Orthorhombic Ga5P4Sb from first principles

The starting structure is that of GaP (F-43m), with 1/5 of the P replaced by Sb in one ordered arrangement.

How was it computed?
Structure relaxed by PBE in the program VASP. Also run on that structure: the hybrid HSE06@PBE (GPAW) and GLLB-SC (GPAW). Relaxed separately: the machine-learned potential MACE-MPA-0.

Computing times, on virtual CPUs of a shared server
Method | k-points | One run
PBE (VASP) | 6×6×6 | not given
GLLB-SC (GPAW) | 6×6×6 | 6.7 min on 2 CPUs
HSE06@PBE (GPAW) | 3×3×3 | 4.7 min on 2 CPUs
MACE-MPA-0 | n/a | under 1 s on 1 CPU
One run is the wall time to compute the 10-atom cell from scratch, at fixed geometry with those k-points, plus any analysis of its bands, orbitals and charges, which differs between methods.

The formation energy's elemental references include orthorhombic P.

Where are the atoms?
The crystal is orthorhombic (Imm2). Its primitive cell in POSCAR format:
Ga5P4Sb
1.0
-3.9905 0 0
0 0 -5.6315
1.9952 -9.9807 -2.8157
P Ga Sb
4 5 1
Direct
0.7957 0.4525 0.5914
0.3954 0.8555 0.7907
0.6046 0.6462 0.2093
0.2043 0.0439 0.4086
0.3002 0.6901 0.6005
0.8899 0.0993 0.7798
0.5 0.543 0
0.1101 0.8791 0.2202
0.6998 0.2906 0.3995
0 0.2497 0

What is known of its stability?
At 0 K, PBE finds no imaginary vibration at the zone centre.

What does the calculation predict?
Property | Method and value
Band gap (eV) | PBE gives 0.47, HSE06@PBE gives 1.24, GLLB-SC gives 1.00
Formation energy (eV/atom) | PBE gives −0.333, MACE-MPA-0 gives −0.354
Volume per atom (Å³) | PBE gives 22.43, MACE-MPA-0 gives 22.39
Bulk modulus (GPa) | PBE gives 68, MACE-MPA-0 gives 72
Harmonic-mean electron mass (m_e) | PBE gives 0.070, GLLB-SC gives 0.093
Harmonic-mean hole mass (m_e) | PBE gives 0.28, GLLB-SC gives 0.29
Shear modulus (GPa) | PBE gives 45, MACE-MPA-0 gives 39

In PBE the gap is nearly direct; the valence edge is mainly Sb p and Ga p; the conduction edge is mainly Ga s and P s.